Relaxed structures from a DFT study of Ru on Hf's site in HfO2 (Pca21)

They can include metastable forms and reference structures, such as a clean host or a free molecule. Learned potentials proposed many of the starting structures, and made any amorphous part.

A periodic cell (Hf63O128Ru, charge -1, atomic moments summing to 1 μB), relaxed in r2SCAN:
192
Lattice="0 10.0601 10.1175 0 10.0601 -10.1175 -10.4923 10.0601 0" pbc="T T T"
O -1.207 10.263 -8.885
O -3.831 14.901 -8.854
O -6.452 15.278 -8.851
O -9.082 19.917 -8.818
O -1.924 12.941 -8.266
O -7.174 17.954 -8.298
Hf -0.181 8.909 -7.609
Hf -2.781 11.229 -7.602
Hf -5.417 13.915 -7.583
Hf -8.048 16.269 -7.575
O -1.41 10.25 -6.332
O -4.045 14.903 -6.322
O -6.667 15.272 -6.321
O -9.282 19.927 -6.313
O -0.706 7.886 -5.769
O -3.322 12.229 -5.771
O -5.947 12.914 -5.774
O -8.575 17.256 -5.765
O -3.339 17.267 -5.785
O -5.958 17.944 -5.778
O -0.701 12.93 -5.747
O -8.563 22.289 -5.75
Hf -2.443 8.884 -5.057
Hf -5.069 11.231 -5.055
Hf -5.075 16.265 -5.051
Hf -7.705 18.943 -5.051
Hf -10.316 21.296 -5.056
Hf -7.699 13.912 -5.044
Hf -2.453 13.911 -5.046
Hf -10.327 16.259 -5.038
O -1.2 5.2 -3.774
O -3.826 9.87 -3.793
O -6.446 10.241 -3.795
O -1.206 10.246 -3.799
O -9.064 14.908 -3.788
O -3.829 14.906 -3.793
O -6.448 15.276 -3.792
O -1.202 15.266 -3.786
O -9.08 19.933 -3.789
O -3.833 19.925 -3.794
O -6.458 20.308 -3.792
O -9.075 24.967 -3.782
O -1.909 17.917 -3.289
O -1.919 7.88 -3.245
O -4.539 12.233 -3.247
O -7.158 12.914 -3.244
O -1.923 12.914 -3.236
O -9.79 17.267 -3.241
O -4.547 17.264 -3.246
O -7.174 17.946 -3.247
O -9.795 22.29 -3.239
O -7.174 22.98 -3.239
Hf -0.167 3.802 -2.472
Hf -2.789 6.189 -2.515
Hf -5.419 8.883 -2.523
Hf -0.177 8.886 -2.524
Hf -8.073 11.234 -2.502
Hf -2.799 11.231 -2.524
Hf -5.422 13.914 -2.521
Hf -0.176 13.914 -2.518
Hf -8.047 16.261 -2.523
Hf -2.794 16.269 -2.524
Hf -5.43 18.945 -2.521
Hf -8.05 21.295 -2.522
O -1.55 20.164 -1.368
O -4.043 9.874 -1.264
O -1.423 10.243 -1.268
O -6.653 10.252 -1.264
O -9.285 14.923 -1.259
O -4.042 14.9 -1.26
O -6.663 15.281 -1.264
O -1.424 15.268 -1.261
O -9.302 19.936 -1.262
O -4.11 19.945 -1.258
O -6.694 20.303 -1.26
O -9.29 24.961 -1.257
O -1.418 5.197 -1.246
O -0.688 2.829 -0.692
O -3.331 7.204 -0.718
O -5.957 7.887 -0.715
O -0.714 7.882 -0.719
O -3.33 12.23 -0.716
O -8.548 12.273 -0.739
O -5.943 12.925 -0.712
O -0.71 12.914 -0.713
O -8.584 17.269 -0.715
O -3.34 17.267 -0.729
O -5.965 17.941 -0.713
O -0.709 17.917 -0.71
O -8.581 22.297 -0.714
O -3.339 22.281 -0.712
O -5.961 22.977 -0.72
O -8.569 27.317 -0.706
Hf -2.416 3.808 0.019
Hf -5.072 6.198 0.001
Hf -7.71 8.902 -0.005
Hf -2.457 8.886 0.006
Hf -5.079 11.239 0.006
Hf -7.699 13.929 0.01
Hf -2.455 13.914 0.007
Hf -10.324 16.263 0.009
Hf -5.072 16.266 0.003
Hf -7.705 18.942 0.008
Hf -2.45 18.96 0
Hf -10.324 21.296 0.005
Hf -5.089 21.296 0.009
Hf -7.7 23.98 0.008
Hf -10.321 26.325 0.016
Ru -10.145 11.29 0.188
O -1.207 5.231 1.279
O -3.835 9.874 1.264
O -1.21 10.246 1.257
O -6.457 10.252 1.265
O -9.079 14.904 1.276
O -3.829 14.906 1.267
O -6.451 15.286 1.273
O -1.209 15.275 1.272
O -9.08 19.936 1.264
O -3.837 19.931 1.266
O -6.457 20.303 1.269
O -9.073 24.959 1.276
O -4.545 7.204 1.81
O -1.922 7.887 1.807
O -4.544 12.238 1.814
O -7.162 12.92 1.814
O -1.92 12.914 1.812
O -9.785 17.268 1.813
O -4.538 17.265 1.813
O -7.165 17.948 1.82
O -1.916 17.95 1.827
O -9.789 22.293 1.812
O -4.537 22.294 1.815
O -7.159 22.971 1.805
O -9.79 27.321 1.819
O -9.778 12.25 1.925
Hf -2.801 6.201 2.53
Hf -5.425 8.883 2.533
Hf -0.178 8.888 2.53
Hf -2.802 11.234 2.535
Hf -5.42 13.921 2.538
Hf -0.174 13.914 2.54
Hf -8.045 16.27 2.545
Hf -2.794 16.267 2.542
Hf -5.416 18.947 2.537
Hf -8.042 21.295 2.534
Hf -0.186 3.886 2.559
Hf -8.029 11.237 2.551
O -1.427 5.224 3.807
O -4.046 9.876 3.792
O -6.661 10.244 3.799
O -1.419 10.242 3.777
O -9.29 14.916 3.812
O -4.044 14.904 3.797
O -6.666 15.277 3.799
O -1.42 15.274 3.805
O -9.284 19.931 3.788
O -4.033 19.93 3.792
O -6.659 20.309 3.793
O -9.296 24.963 3.802
O -0.705 7.885 4.325
O -3.331 12.232 4.342
O -5.956 12.915 4.34
O -0.711 12.908 4.333
O -3.33 17.264 4.345
O -5.949 17.945 4.344
O -8.571 22.297 4.326
O -8.573 17.269 4.352
Hf -2.445 8.883 5.063
Hf -5.075 11.234 5.068
Hf -7.697 13.921 5.077
Hf -2.443 13.909 5.078
Hf -10.325 16.283 5.089
Hf -5.071 16.265 5.069
Hf -7.693 18.955 5.071
Hf -10.318 21.288 5.056
O -1.201 10.247 6.293
O -3.826 14.903 6.324
O -6.45 15.276 6.325
O -9.077 19.934 6.32
O -9.778 22.3 6.833
O -4.558 12.237 6.863
O -1.921 12.905 6.875
O -9.789 17.268 6.886
O -4.538 17.259 6.876
O -7.162 17.944 6.872
Hf -0.188 8.92 7.632
Hf -2.801 11.218 7.6
Hf -5.418 13.915 7.596
Hf -8.049 16.272 7.605
O -4.044 14.9 8.849
O -6.665 15.276 8.856
O -9.266 19.926 8.854

A periodic cell (Hf63O128Ru, charge +1, atomic moments summing to 2.9 μB), relaxed in r2SCAN:
192
Lattice="0 10.0601 10.1175 0 10.0601 -10.1175 -10.4923 10.0601 0" pbc="T T T"
O -1.082 10.291 -8.976
O -3.826 14.892 -8.856
O -6.451 15.276 -8.846
O -1.908 12.935 -8.272
O -7.162 17.956 -8.3
Hf -0.163 8.889 -7.601
Hf -2.8 11.26 -7.576
Hf -5.426 13.916 -7.57
Hf -8.039 16.255 -7.575
O -1.406 10.248 -6.376
O -4.042 14.9 -6.322
O -6.669 15.268 -6.316
O -9.267 19.936 -6.34
O -0.698 7.894 -5.792
O -3.334 12.226 -5.776
O -5.955 12.912 -5.765
O -0.707 12.913 -5.777
O -8.578 17.257 -5.775
O -3.342 17.266 -5.792
O -5.955 17.935 -5.778
O -8.577 22.304 -5.787
Hf -2.447 8.887 -5.068
Hf -10.327 16.269 -5.054
Hf -10.317 21.29 -5.059
Hf -5.08 11.226 -5.048
Hf -7.7 13.904 -5.045
Hf -2.456 13.905 -5.042
Hf -5.076 16.257 -5.047
Hf -7.696 18.929 -5.043
O -1.193 5.207 -3.779
O -3.835 9.859 -3.796
O -6.46 10.248 -3.781
O -1.212 10.238 -3.821
O -9.089 14.887 -3.783
O -3.832 14.894 -3.792
O -6.459 15.261 -3.789
O -1.206 15.252 -3.792
O -9.083 19.924 -3.801
O -3.831 19.915 -3.793
O -6.457 20.297 -3.787
O -9.072 24.959 -3.784
O -1.917 7.866 -3.268
O -1.909 17.903 -3.303
O -9.792 22.283 -3.256
O -4.546 12.225 -3.243
O -7.179 12.906 -3.221
O -1.922 12.901 -3.246
O -9.785 17.25 -3.243
O -4.547 17.252 -3.247
O -7.172 17.931 -3.25
O -7.168 22.969 -3.25
Hf -0.147 3.839 -2.55
Hf -2.781 6.185 -2.509
Hf -5.416 8.872 -2.525
Hf -0.183 8.875 -2.536
Hf -8.051 11.213 -2.527
Hf -2.803 11.225 -2.526
Hf -5.421 13.906 -2.522
Hf -0.173 13.902 -2.52
Hf -8.041 16.258 -2.527
Hf -2.795 16.253 -2.531
Hf -5.426 18.938 -2.517
Hf -8.047 21.285 -2.523
O -1.595 20.125 -1.394
O -4.055 9.867 -1.26
O -6.698 10.217 -1.255
O -1.427 10.223 -1.279
O -4.045 14.889 -1.26
O -6.653 15.281 -1.261
O -1.423 15.259 -1.264
O -9.305 19.916 -1.264
O -4.124 19.947 -1.254
O -6.702 20.294 -1.255
O -9.288 24.963 -1.259
O -1.404 5.085 -1.245
O -9.277 14.85 -1.243
O -3.319 7.178 -0.714
O -0.722 7.838 -0.745
O -5.943 7.877 -0.709
O -3.335 12.228 -0.717
O -5.977 12.902 -0.716
O -0.713 12.904 -0.717
O -8.578 17.236 -0.715
O -3.34 17.266 -0.744
O -5.968 17.933 -0.716
O -0.717 17.906 -0.722
O -8.582 22.294 -0.724
O -3.311 22.284 -0.713
O -5.954 22.972 -0.722
O -8.581 27.352 -0.739
O -0.623 2.653 -0.64
O -8.546 12.198 -0.622
Hf -2.476 3.819 0.05
Hf -5.073 6.183 0
Hf -7.667 8.853 0.022
Hf -2.451 8.873 0.002
Hf -5.068 11.233 0.014
Hf -2.454 13.911 0.008
Hf -7.663 13.963 0.033
Hf -10.314 16.253 0.012
Hf -5.063 16.267 -0.003
Hf -7.702 18.931 0.01
Hf -2.468 18.939 -0.016
Hf -10.317 21.288 0.003
Hf -5.09 21.291 0.011
Hf -7.699 23.971 0.007
Hf -10.322 26.317 0
Ru -10.106 11.311 0.179
O -1.202 10.238 1.248
O -1.211 5.227 1.274
O -9.025 9.94 1.262
O -3.816 9.87 1.265
O -6.422 10.242 1.286
O -9.08 14.894 1.289
O -3.822 14.913 1.271
O -6.449 15.274 1.265
O -1.201 15.289 1.272
O -9.068 19.932 1.269
O -3.788 19.96 1.269
O -6.437 20.292 1.271
O -9.072 24.964 1.272
O -4.54 7.196 1.803
O -1.915 7.885 1.806
O -9.789 12.248 1.834
O -4.535 12.24 1.808
O -7.163 12.924 1.825
O -1.911 12.918 1.815
O -9.781 17.262 1.801
O -4.52 17.278 1.794
O -7.157 17.939 1.823
O -1.902 17.984 1.824
O -9.783 22.29 1.814
O -4.534 22.309 1.812
O -7.158 22.966 1.809
O -9.759 27.35 1.79
Hf -2.805 6.214 2.537
Hf -5.391 8.873 2.546
Hf -0.17 8.887 2.529
Hf -2.788 11.233 2.533
Hf -5.401 13.921 2.55
Hf -0.168 13.912 2.54
Hf -2.784 16.277 2.538
Hf -5.409 18.942 2.543
Hf -8.038 21.29 2.54
Hf -0.199 3.924 2.576
Hf -7.956 11.237 2.591
Hf -8.044 16.276 2.558
O -1.423 5.216 3.8
O -4.031 9.877 3.794
O -6.643 10.236 3.813
O -1.407 10.247 3.772
O -9.295 14.921 3.818
O -4.033 14.908 3.8
O -6.659 15.274 3.798
O -1.416 15.276 3.804
O -9.281 19.925 3.804
O -4.036 19.936 3.796
O -6.657 20.303 3.801
O -9.287 24.965 3.801
O -0.707 7.88 4.318
O -3.324 12.234 4.346
O -5.958 12.9 4.332
O -3.329 17.269 4.334
O -5.946 17.944 4.346
O -8.57 22.287 4.34
O -0.7 12.914 4.35
O -8.574 17.267 4.351
Hf -2.444 8.884 5.052
Hf -5.064 11.229 5.078
Hf -7.694 13.923 5.076
Hf -2.443 13.909 5.076
Hf -10.326 16.288 5.101
Hf -5.063 16.265 5.076
Hf -7.694 18.946 5.071
Hf -10.318 21.285 5.062
O -1.204 10.241 6.285
O -3.816 14.9 6.331
O -6.446 15.268 6.324
O -9.072 19.912 6.355
O -4.549 12.236 6.861
O -1.895 12.904 6.894
O -4.529 17.247 6.887
O -9.789 17.259 6.882
O -7.149 17.933 6.866
O -9.767 22.287 6.867
Hf -0.226 8.893 7.614
Hf -2.805 11.215 7.59
Hf -5.42 13.908 7.596
Hf -8.048 16.263 7.592
O -4.043 14.889 8.858
O -6.667 15.276 8.857
O -9.402 20.034 8.892

A periodic cell (Hf63O128Ru, charge +3, atomic moments summing to 1 μB), relaxed in r2SCAN:
192
Lattice="0 10.0601 10.1175 0 10.0601 -10.1175 -10.4923 10.0601 0" pbc="T T T"
O -1.118 10.285 -8.92
O -9.08 19.951 -8.88
O -3.833 14.899 -8.834
O -6.453 15.269 -8.84
O -1.917 12.929 -8.264
O -7.16 17.948 -8.294
Hf -0.156 8.868 -7.576
Hf -5.424 13.914 -7.559
Hf -8.037 16.246 -7.574
Hf -2.808 11.258 -7.546
O -1.411 10.233 -6.358
O -4.033 14.898 -6.309
O -6.66 15.269 -6.312
O -9.266 19.926 -6.342
O -8.601 22.312 -5.85
O -0.699 7.883 -5.785
O -3.338 12.23 -5.765
O -5.958 12.905 -5.766
O -0.709 12.89 -5.798
O -8.572 17.259 -5.775
O -3.324 17.26 -5.769
O -5.942 17.935 -5.768
Hf -2.451 8.882 -5.053
Hf -7.692 13.906 -5.051
Hf -10.313 16.271 -5.056
Hf -10.314 21.278 -5.059
Hf -5.08 11.222 -5.035
Hf -2.447 13.909 -5.043
Hf -5.07 16.252 -5.038
Hf -7.683 18.928 -5.041
O -1.191 5.218 -3.787
O -3.83 9.857 -3.783
O -6.456 10.244 -3.776
O -1.202 10.234 -3.806
O -9.082 14.887 -3.783
O -3.826 14.887 -3.78
O -6.453 15.263 -3.783
O -1.205 15.266 -3.789
O -9.071 19.922 -3.8
O -3.825 19.927 -3.785
O -6.442 20.295 -3.783
O -9.068 24.947 -3.789
O -1.908 7.863 -3.256
O -9.762 22.291 -3.271
O -7.146 22.945 -3.262
O -4.537 12.223 -3.233
O -7.168 12.91 -3.234
O -1.901 12.896 -3.25
O -9.77 17.249 -3.24
O -4.525 17.254 -3.239
O -7.148 17.931 -3.241
O -1.909 17.942 -3.231
Hf -0.126 3.885 -2.581
Hf -2.78 6.186 -2.497
Hf -5.411 8.871 -2.519
Hf -0.172 8.868 -2.525
Hf -8.023 11.239 -2.521
Hf -2.792 11.219 -2.517
Hf -5.413 13.907 -2.513
Hf -0.164 13.904 -2.519
Hf -2.792 16.246 -2.512
Hf -8.024 16.261 -2.515
Hf -5.404 18.937 -2.515
Hf -8.031 21.266 -2.516
O -4.043 9.859 -1.251
O -6.694 10.206 -1.254
O -1.412 10.218 -1.263
O -4.038 14.892 -1.25
O -6.655 15.264 -1.252
O -1.41 15.261 -1.257
O -9.278 19.907 -1.256
O -4.008 19.925 -1.257
O -6.646 20.294 -1.253
O -9.282 24.962 -1.258
O -1.401 5.056 -1.247
O -9.282 14.844 -1.242
O -3.307 7.171 -0.698
O -0.716 7.826 -0.741
O -5.937 7.868 -0.705
O -8.607 12.176 -0.666
O -3.336 12.23 -0.714
O -5.998 12.874 -0.727
O -0.707 12.893 -0.72
O -8.566 17.232 -0.704
O -3.325 17.259 -0.712
O -5.947 17.934 -0.715
O -0.713 17.935 -0.723
O -8.575 22.285 -0.725
O -3.296 22.293 -0.717
O -5.944 22.957 -0.713
O -8.59 27.359 -0.749
O -0.645 2.637 -0.57
Hf -5.072 6.188 0.015
Hf -7.652 8.84 0.034
Hf -2.442 8.869 0.016
Hf -5.064 11.221 0.015
Hf -7.682 13.926 0.029
Hf -2.446 13.909 0.014
Hf -10.307 16.245 0.022
Hf -5.067 16.258 0.016
Hf -7.685 18.93 0.018
Hf -2.443 18.937 0.004
Hf -10.312 21.276 0.01
Hf -5.062 21.278 0.019
Hf -7.695 23.962 0.012
Hf -10.318 26.312 0.005
Hf -2.508 3.851 0.071
Ru -10.252 11.211 0.054
O -1.207 5.209 1.274
O -3.817 9.863 1.275
O -6.434 10.234 1.283
O -1.193 10.233 1.271
O -9.083 14.871 1.288
O -3.823 14.898 1.28
O -6.455 15.255 1.268
O -1.203 15.283 1.273
O -9.061 19.923 1.286
O -3.782 19.953 1.278
O -6.428 20.289 1.275
O -9.074 24.959 1.268
O -9.802 12.179 1.684
O -4.533 7.194 1.821
O -1.903 7.88 1.823
O -4.529 12.232 1.812
O -7.171 12.898 1.817
O -1.903 12.905 1.818
O -9.778 17.252 1.809
O -4.527 17.266 1.811
O -7.149 17.928 1.819
O -1.907 17.982 1.815
O -9.778 22.29 1.817
O -4.532 22.309 1.804
O -7.162 22.962 1.82
O -9.768 27.33 1.8
Hf -7.986 11.202 2.548
Hf -2.782 11.22 2.543
Hf -0.166 13.917 2.544
Hf -2.788 16.27 2.54
Hf -0.187 3.881 2.555
Hf -2.793 6.214 2.555
Hf -5.391 8.872 2.553
Hf -0.16 8.878 2.551
Hf -5.406 13.913 2.55
Hf -8.038 16.256 2.55
Hf -5.407 18.937 2.556
Hf -8.033 21.279 2.557
O -1.402 5.199 3.792
O -4.027 9.869 3.805
O -6.65 10.237 3.807
O -1.406 10.242 3.803
O -9.287 14.901 3.805
O -4.031 14.9 3.807
O -6.657 15.265 3.801
O -1.413 15.272 3.801
O -9.283 19.922 3.835
O -4.042 19.936 3.808
O -6.661 20.291 3.809
O -9.279 24.961 3.8
O -3.323 12.234 4.349
O -5.957 12.895 4.337
O -8.574 17.261 4.343
O -3.329 17.265 4.338
O -0.709 7.873 4.35
O -0.698 12.911 4.359
O -5.951 17.935 4.355
O -8.576 22.282 4.357
Hf -2.446 8.887 5.069
Hf -5.063 11.226 5.076
Hf -7.695 13.909 5.061
Hf -2.445 13.915 5.071
Hf -10.314 16.257 5.075
Hf -5.064 16.259 5.084
Hf -7.692 18.934 5.085
Hf -10.318 21.292 5.086
O -1.207 10.234 6.337
O -3.81 14.891 6.344
O -6.447 15.258 6.329
O -9.068 19.903 6.403
O -4.515 12.237 6.875
O -1.873 12.904 6.902
O -4.52 17.244 6.893
O -9.78 17.252 6.869
O -7.142 17.922 6.87
O -9.771 22.291 6.886
Hf -0.194 8.855 7.597
Hf -2.786 11.232 7.594
Hf -5.414 13.914 7.605
Hf -8.036 16.248 7.591
O -1.372 10.26 8.868
O -4.045 14.888 8.877
O -6.665 15.266 8.862
O -9.364 20.009 8.94

A periodic cell (Hf31O64Ru, charge +4), relaxed in HSE06:
96
Lattice="10.4923 0 0 5.2462 -10.0601 0 5.2462 0 -10.1175" pbc="T T T"
Hf 13.36 -6.131 -10.062
Hf 10.678 -3.95 -10.108
Hf 15.906 -3.834 -10.112
Hf 15.929 -8.852 -10.04
Hf 18.409 -6.185 -10.016
Hf 8.177 -1.325 -9.977
Ru 10.897 -8.802 -9.944
O 20.11 -9.805 -9.165
O 6.823 -0.079 -8.894
O 14.687 -9.941 -8.801
O 11.895 -5.243 -8.797
O 17.127 -5.189 -8.805
O 9.26 -4.831 -8.821
O 14.517 -4.816 -8.828
O 12.078 -0.087 -8.782
O 11.251 -7.894 -8.406
O 11.276 -2.818 -8.403
O 16.482 -7.793 -8.299
O 8.65 -7.216 -8.302
O 13.854 -7.218 -8.32
O 6.037 -2.806 -8.344
O 13.881 -2.109 -8.302
O 8.667 -2.186 -8.204
Hf 12.955 -3.811 -7.554
Hf 5.125 -1.213 -7.562
Hf 13.112 -8.911 -7.511
Hf 15.554 -6.16 -7.512
Hf 10.301 -6.098 -7.498
Hf 7.7 -3.849 -7.527
Hf 10.445 -1.205 -7.493
Hf 18.143 -8.762 -7.449
O 9.127 -9.847 -6.453
O 6.515 -0.179 -6.36
O 14.388 -9.878 -6.286
O 6.466 -5.201 -6.29
O 11.708 -5.167 -6.275
O 9.105 -4.831 -6.3
O 14.317 -4.827 -6.293
O 11.721 -0.134 -6.22
O 12.382 -7.858 -5.844
O 9.756 -7.213 -5.804
O 15.01 -7.207 -5.753
O 7.139 -2.856 -5.77
O 12.375 -2.79 -5.821
O 4.54 -2.134 -5.799
O 7.125 -7.862 -5.684
O 9.798 -2.165 -5.742
Hf 10.676 -8.891 -5.082
Hf 8.03 -1.177 -5.057
Hf 15.87 -8.879 -4.954
Hf 8.051 -6.183 -5.023
Hf 13.259 -6.2 -5.026
Hf 5.394 -3.821 -5.036
Hf 10.67 -3.824 -4.981
Hf 13.275 -1.149 -5.045
O 14.474 -9.886 -3.797
O 9.239 -9.842 -3.825
O 6.619 -5.234 -3.785
O 9.272 -4.873 -3.78
O 14.505 -4.826 -3.786
O 6.603 -0.227 -3.798
O 11.912 -5.217 -3.746
O 11.877 -0.222 -3.658
O 11.181 -7.876 -3.304
O 8.584 -2.255 -3.312
O 3.327 -2.206 -3.313
O 8.56 -7.192 -3.226
O 13.856 -7.233 -3.234
O 5.947 -2.885 -3.226
O 11.199 -2.889 -3.191
O 5.955 -7.903 -3.136
Hf 7.74 -8.879 -2.558
Hf 5.082 -6.159 -2.631
Hf 12.882 -8.909 -2.537
Hf 10.339 -6.208 -2.515
Hf 7.697 -3.894 -2.542
Hf 12.949 -3.857 -2.493
Hf 5.023 -1.201 -2.534
Hf 10.175 -1.222 -2.517
O 8.738 -0.103 -1.415
O 8.856 -10.001 -1.247
O 6.465 -5.395 -1.221
O 11.695 -5.211 -1.214
O 3.854 -5.076 -1.224
O 9.102 -4.827 -1.248
O 6.249 -0.177 -1.207
O 6.036 -9.958 -1.111
O 7.148 -2.956 -0.755
O 4.522 -2.312 -0.761
O 12.446 -7.873 -0.724
O 9.742 -7.249 -0.747
O 1.902 -2.818 -0.732
O 9.774 -2.168 -0.69
O 7.18 -7.97 -0.538
O 4.599 -7.64 -0.529
Hf 7.921 -1.269 -0.008

A periodic cell (Hf31O64Ru, charge +3, net moment 1 μB), relaxed in HSE06:
96
Lattice="10.4923 0 0 5.2462 -10.0601 0 5.2462 0 -10.1175" pbc="T T T"
Ru 10.718 -8.918 -10.11
Hf 15.932 -8.889 -10.094
Hf 13.306 -6.179 -10.079
Hf 10.676 -3.894 -10.11
Hf 8.111 -1.234 -10.073
Hf 13.283 -1.197 -10.116
Hf 18.422 -6.164 -10.043
O 19.958 -9.828 -8.956
O 9.262 -4.835 -8.852
O 14.498 -4.843 -8.858
O 6.678 -0.152 -8.917
O 14.595 -9.897 -8.836
O 11.882 -5.239 -8.828
O 17.118 -5.189 -8.836
O 12 -0.132 -8.819
O 11.14 -7.972 -8.479
O 16.445 -7.842 -8.327
O 8.568 -7.174 -8.295
O 13.803 -7.208 -8.306
O 5.968 -2.843 -8.324
O 11.208 -2.846 -8.34
O 8.59 -2.149 -8.279
O 13.837 -2.121 -8.316
Hf 12.999 -8.914 -7.587
Hf 10.303 -6.169 -7.568
Hf 15.548 -6.187 -7.551
Hf 7.697 -3.836 -7.561
Hf 12.937 -3.829 -7.578
Hf 5.104 -1.186 -7.575
Hf 18.164 -8.812 -7.51
Hf 10.372 -1.179 -7.536
O 9.083 -9.87 -6.376
O 6.482 -0.182 -6.354
O 14.332 -9.857 -6.307
O 6.458 -5.203 -6.319
O 11.697 -5.193 -6.316
O 9.098 -4.845 -6.336
O 14.312 -4.834 -6.323
O 11.694 -0.154 -6.264
O 12.358 -7.848 -5.882
O 9.758 -7.215 -5.811
O 15.014 -7.194 -5.76
O 7.159 -2.852 -5.777
O 12.394 -2.826 -5.805
O 9.782 -2.163 -5.762
O 4.538 -2.148 -5.79
O 7.129 -7.868 -5.743
Hf 10.663 -8.889 -5.076
Hf 8.044 -6.185 -5.058
Hf 13.257 -6.195 -5.065
Hf 5.407 -3.828 -5.065
Hf 8.033 -1.166 -5.055
Hf 13.282 -1.163 -5.051
Hf 15.883 -8.868 -5
Hf 10.669 -3.845 -5.04
O 9.266 -9.85 -3.806
O 14.503 -9.88 -3.766
O 6.637 -5.218 -3.798
O 11.906 -5.215 -3.777
O 9.268 -4.843 -3.796
O 14.515 -4.818 -3.811
O 6.639 -0.183 -3.807
O 11.906 -0.202 -3.71
O 11.222 -7.869 -3.286
O 3.342 -2.181 -3.269
O 5.971 -7.886 -3.191
O 8.568 -7.194 -3.242
O 13.863 -7.208 -3.248
O 5.964 -2.872 -3.241
O 11.213 -2.868 -3.24
O 8.578 -2.169 -3.236
Hf 5.106 -6.143 -2.64
Hf 7.739 -8.883 -2.537
Hf 12.932 -8.867 -2.539
Hf 10.322 -6.197 -2.526
Hf 7.708 -3.857 -2.525
Hf 12.954 -3.861 -2.517
Hf 5.074 -1.184 -2.54
Hf 10.295 -1.201 -2.534
O 9.055 -9.925 -1.259
O 3.846 -5.023 -1.258
O 9.082 -4.848 -1.257
O 6.483 -0.195 -1.257
O 14.396 -9.814 -1.22
O 6.458 -5.328 -1.246
O 11.681 -5.204 -1.24
O 1.104 -0.083 -1.176
O 4.54 -2.24 -0.752
O 12.431 -7.859 -0.738
O 9.728 -7.254 -0.747
O 7.175 -2.902 -0.71
O 1.909 -2.838 -0.739
O 9.772 -2.16 -0.739
O 7.099 -8.024 -0.577
O 4.593 -7.517 -0.545
Hf 10.64 -3.836 0

A periodic cell (Hf31O64Ru, charge +2, net moment 2 μB), relaxed in HSE06:
96
Lattice="10.4923 0 0 5.2462 -10.0601 0 5.2462 0 -10.1175" pbc="T T T"
Ru 10.712 -8.91 -10.085
Hf 15.92 -8.89 -10.105
Hf 13.286 -6.198 -10.093
Hf 10.676 -3.879 -10.105
Hf 15.891 -3.846 -10.115
Hf 8.085 -1.215 -10.084
Hf 18.462 -6.199 -10.049
O 19.859 -9.807 -8.929
O 14.509 -4.841 -8.851
O 6.638 -0.151 -8.903
O 14.557 -9.885 -8.843
O 11.89 -5.233 -8.832
O 17.132 -5.2 -8.843
O 9.269 -4.833 -8.845
O 11.947 -0.16 -8.831
O 11.163 -7.942 -8.481
O 16.442 -7.86 -8.326
O 8.563 -7.167 -8.27
O 13.803 -7.205 -8.305
O 11.202 -2.856 -8.318
O 5.961 -2.844 -8.317
O 8.577 -2.148 -8.287
O 13.825 -2.123 -8.312
Hf 12.988 -8.908 -7.586
Hf 10.308 -6.172 -7.572
Hf 15.553 -6.194 -7.562
Hf 7.695 -3.844 -7.566
Hf 12.943 -3.838 -7.575
Hf 5.083 -1.173 -7.586
Hf 10.357 -1.175 -7.551
Hf 18.179 -8.844 -7.549
O 9.083 -9.873 -6.358
O 6.475 -0.184 -6.353
O 14.33 -9.865 -6.316
O 6.456 -5.208 -6.319
O 11.701 -5.2 -6.316
O 9.095 -4.845 -6.33
O 14.317 -4.84 -6.314
O 11.702 -0.17 -6.281
O 12.371 -7.858 -5.865
O 7.145 -7.879 -5.766
O 9.775 -7.211 -5.803
O 15.018 -7.204 -5.77
O 7.166 -2.861 -5.77
O 12.404 -2.84 -5.79
O 4.542 -2.156 -5.787
O 9.787 -2.165 -5.765
Hf 10.663 -8.89 -5.067
Hf 8.042 -6.195 -5.058
Hf 13.271 -6.202 -5.057
Hf 5.409 -3.838 -5.055
Hf 8.038 -1.173 -5.053
Hf 15.899 -8.877 -5.021
Hf 10.671 -3.848 -5.04
Hf 13.287 -1.169 -5.046
O 9.277 -9.863 -3.802
O 14.514 -9.88 -3.779
O 6.645 -5.225 -3.789
O 11.911 -5.218 -3.78
O 9.275 -4.843 -3.793
O 14.53 -4.84 -3.791
O 6.648 -0.184 -3.806
O 11.911 -0.206 -3.717
O 11.223 -7.875 -3.277
O 3.346 -2.19 -3.263
O 5.971 -7.885 -3.238
O 8.577 -7.198 -3.249
O 13.856 -7.209 -3.237
O 5.965 -2.867 -3.243
O 11.213 -2.869 -3.237
O 8.58 -2.165 -3.232
Hf 5.11 -6.179 -2.586
Hf 7.718 -8.867 -2.524
Hf 12.942 -8.875 -2.533
Hf 10.326 -6.199 -2.525
Hf 7.705 -3.858 -2.518
Hf 12.956 -3.87 -2.514
Hf 5.073 -1.183 -2.536
Hf 10.304 -1.191 -2.528
O 9.059 -9.917 -1.263
O 6.458 -5.269 -1.251
O 9.081 -4.852 -1.256
O 6.481 -0.194 -1.264
O 14.396 -9.824 -1.235
O 11.689 -5.211 -1.244
O 3.841 -4.992 -1.246
O 1.12 -0.086 -1.174
O 7.11 -7.952 -0.663
O 12.418 -7.874 -0.73
O 9.739 -7.242 -0.743
O 7.172 -2.88 -0.706
O 1.909 -2.837 -0.738
O 4.536 -2.22 -0.738
O 9.777 -2.162 -0.729
O 4.606 -7.433 -0.587
Hf 8.044 -1.175 -0.001
